Relaxed structures: MoSi2

Films of MoSi2 with (100) faces were cut to different thicknesses. Each has the bulk's composition, and bare surfaces. The in-plane lattice was held at the bulk's, and all atoms relaxed.

The (100) surface of MoSi2 (I4/mmm), 4.8 Å film, relaxed in PBEsol (VASP):
9
Lattice="7.8241 0 0 0 3.1918 0 0 0 16.1919" pbc="T T F"
Si 1.379 1.596 6.587
Mo 3.912 1.596 6.609
Si 6.445 1.596 6.587
Mo 0 0 8.096
Si 2.63 0 8.096
Si 5.194 0 8.096
Si 1.379 1.596 9.605
Mo 3.912 1.596 9.582
Si 6.445 1.596 9.605

The (100) surface of MoSi2 (I4/mmm), 6.4 Å film, relaxed in PBEsol (VASP):
12
Lattice="7.8241 0 0 0 3.1918 0 0 0 17.7878" pbc="T T F"
Si 1.401 1.596 6.575
Mo 3.912 1.596 6.645
Si 6.423 1.596 6.575
Mo 0 0 8.075
Si 2.618 0 8.091
Si 5.206 0 8.091
Si 1.294 1.596 9.696
Mo 3.912 1.596 9.712
Si 6.53 1.596 9.696
Mo 0 0 11.143
Si 2.511 0 11.213
Si 5.313 0 11.213

The (100) surface of MoSi2 (I4/mmm), 8.0 Å film, relaxed in PBEsol (VASP):
15
Lattice="7.8241 0 0 0 3.1918 0 0 0 19.3838" pbc="T T F"
Si 1.367 1.596 6.568
Mo 3.912 1.596 6.622
Si 6.457 1.596 6.568
Mo 0 0 8.118
Si 2.622 0 8.073
Si 5.202 0 8.073
Si 1.314 1.596 9.692
Mo 3.912 1.596 9.692
Si 6.51 1.596 9.692
Mo 0 0 11.265
Si 2.622 0 11.311
Si 5.202 0 11.311
Si 1.367 1.596 12.815
Mo 3.912 1.596 12.762
Si 6.457 1.596 12.815
